Relaxed structures: InN

The crystal structure of InN was changed from wurtzite to WC type, zinc blende or rocksalt. The composition was held, and the atoms and the lattice relaxed within each structure's symmetry.

InN (P-6m2), unstable to distortion according to a learned potential, relaxed in AM05 (SIESTA):
{"group": "P-6m2", "cell": {"a": 3.246, "c": 2.938}, "sites": [["In", "1a", 0, 0, 0], ["N", "1d", "1/3", "2/3", 0.5]]}
